Relaxed structures: CoAlSi

Hydrostatic pressure was applied to CoAlSi. The atoms and the lattice relaxed at each pressure.

CoAlSi (P21/m), relaxed in HSE03 (our DFT code):
{"group": "P2_1/m", "cell": {"a": 4.515, "b": 3.866, "c": 4.812, "beta": 108.64}, "sites": [["Al", "2e", 0.1496, 0.75, 0.8979], ["Co", "2e", 0.1214, 0.75, 0.386], ["Si", "2e", 0.3758, 0.25, 0.5947]]}

CoAlSi (P21/m), relaxed in LDA (CP2K):
{"group": "P2_1/m", "cell": {"a": 4.507, "b": 3.818, "c": 4.781, "beta": 108.73}, "sites": [["Al", "2e", 0.1519, 0.75, 0.9001], ["Co", "2e", 0.1219, 0.75, 0.3887], ["Si", "2e", 0.3792, 0.25, 0.6041]]}

CoAlSi (P21/m), at 3 GPa, relaxed in r2SCAN (our DFT code):
{"group": "P2_1/m", "cell": {"a": 4.517, "b": 3.835, "c": 4.807, "beta": 108.74}, "sites": [["Al", "2e", 0.1515, 0.75, 0.8995], ["Co", "2e", 0.1212, 0.75, 0.3872], ["Si", "2e", 0.3796, 0.25, 0.6014]]}

CoAlSi (P21/m), at 3 GPa, relaxed in PBEsol (our DFT code):
{"group": "P2_1/m", "cell": {"a": 4.518, "b": 3.821, "c": 4.806, "beta": 108.74}, "sites": [["Al", "2e", 0.1573, 0.75, 0.9022], ["Co", "2e", 0.1211, 0.75, 0.3883], ["Si", "2e", 0.3793, 0.25, 0.6013]]}

CoAlSi (P21/m), at 3 GPa, relaxed in HSE06 (our DFT code):
{"group": "P2_1/m", "cell": {"a": 4.49, "b": 3.841, "c": 4.777, "beta": 108.71}, "sites": [["Al", "2e", 0.1512, 0.75, 0.8984], ["Co", "2e", 0.1208, 0.75, 0.3857], ["Si", "2e", 0.3759, 0.25, 0.5945]]}

CoAlSi (P21/m), at 3 GPa, relaxed in HSE03 (our DFT code):
{"group": "P2_1/m", "cell": {"a": 4.496, "b": 3.839, "c": 4.782, "beta": 108.77}, "sites": [["Al", "2e", 0.1523, 0.75, 0.8989], ["Co", "2e", 0.1209, 0.75, 0.386], ["Si", "2e", 0.3763, 0.25, 0.5954]]}

CoAlSi (P21/m), at 3 GPa, relaxed in LDA (CP2K):
{"group": "P2_1/m", "cell": {"a": 4.488, "b": 3.789, "c": 4.751, "beta": 108.76}, "sites": [["Al", "2e", 0.1543, 0.75, 0.901], ["Co", "2e", 0.1217, 0.75, 0.3885], ["Si", "2e", 0.3797, 0.25, 0.6051]]}

CoAlSi (P21/m), at 6 GPa, relaxed in r2SCAN (our DFT code):
{"group": "P2_1/m", "cell": {"a": 4.499, "b": 3.806, "c": 4.78, "beta": 108.79}, "sites": [["Al", "2e", 0.1541, 0.75, 0.9005], ["Co", "2e", 0.1209, 0.75, 0.3871], ["Si", "2e", 0.3801, 0.25, 0.6024]]}

CoAlSi (P21/m), at 6 GPa, relaxed in PBEsol (our DFT code):
{"group": "P2_1/m", "cell": {"a": 4.499, "b": 3.793, "c": 4.778, "beta": 108.77}, "sites": [["Al", "2e", 0.1594, 0.75, 0.9029], ["Co", "2e", 0.1208, 0.75, 0.388], ["Si", "2e", 0.3798, 0.25, 0.6022]]}

CoAlSi (P21/m), at 6 GPa, relaxed in HSE06 (our DFT code):
{"group": "P2_1/m", "cell": {"a": 4.472, "b": 3.815, "c": 4.749, "beta": 108.81}, "sites": [["Al", "2e", 0.1537, 0.75, 0.8993], ["Co", "2e", 0.1204, 0.75, 0.3855], ["Si", "2e", 0.3763, 0.25, 0.5952]]}

CoAlSi (P21/m), at 6 GPa, relaxed in HSE03 (our DFT code):
{"group": "P2_1/m", "cell": {"a": 4.478, "b": 3.813, "c": 4.754, "beta": 108.86}, "sites": [["Al", "2e", 0.1546, 0.75, 0.8998], ["Co", "2e", 0.1205, 0.75, 0.3857], ["Si", "2e", 0.3767, 0.25, 0.5961]]}

CoAlSi (P21/m), at 6 GPa, relaxed in LDA (CP2K):
{"group": "P2_1/m", "cell": {"a": 4.47, "b": 3.762, "c": 4.724, "beta": 108.79}, "sites": [["Al", "2e", 0.1564, 0.75, 0.9018], ["Co", "2e", 0.1214, 0.75, 0.3883], ["Si", "2e", 0.3803, 0.25, 0.606]]}

CoAlSi (P21/m), at 9 GPa, relaxed in r2SCAN (our DFT code):
{"group": "P2_1/m", "cell": {"a": 4.482, "b": 3.78, "c": 4.755, "beta": 108.82}, "sites": [["Al", "2e", 0.1564, 0.75, 0.9013], ["Co", "2e", 0.1206, 0.75, 0.3869], ["Si", "2e", 0.3806, 0.25, 0.6032]]}

CoAlSi (P21/m), at 9 GPa, relaxed in PBEsol (our DFT code):
{"group": "P2_1/m", "cell": {"a": 4.481, "b": 3.767, "c": 4.752, "beta": 108.79}, "sites": [["Al", "2e", 0.1612, 0.75, 0.9036], ["Co", "2e", 0.1204, 0.75, 0.3877], ["Si", "2e", 0.3802, 0.25, 0.603]]}

CoAlSi (P21/m), at 9 GPa, relaxed in HSE06 (our DFT code):
{"group": "P2_1/m", "cell": {"a": 4.455, "b": 3.791, "c": 4.724, "beta": 108.89}, "sites": [["Al", "2e", 0.1558, 0.75, 0.9001], ["Co", "2e", 0.12, 0.75, 0.3853], ["Si", "2e", 0.3767, 0.25, 0.5957]]}

CoAlSi (P21/m), at 9 GPa, relaxed in HSE03 (our DFT code):
{"group": "P2_1/m", "cell": {"a": 4.461, "b": 3.789, "c": 4.728, "beta": 108.93}, "sites": [["Al", "2e", 0.1566, 0.75, 0.9006], ["Co", "2e", 0.1201, 0.75, 0.3855], ["Si", "2e", 0.3771, 0.25, 0.5966]]}

CoAlSi (P21/m), at 9 GPa, relaxed in LDA (CP2K):
{"group": "P2_1/m", "cell": {"a": 4.453, "b": 3.736, "c": 4.7, "beta": 108.81}, "sites": [["Al", "2e", 0.1582, 0.75, 0.9024], ["Co", "2e", 0.1211, 0.75, 0.388], ["Si", "2e", 0.3808, 0.25, 0.6068]]}
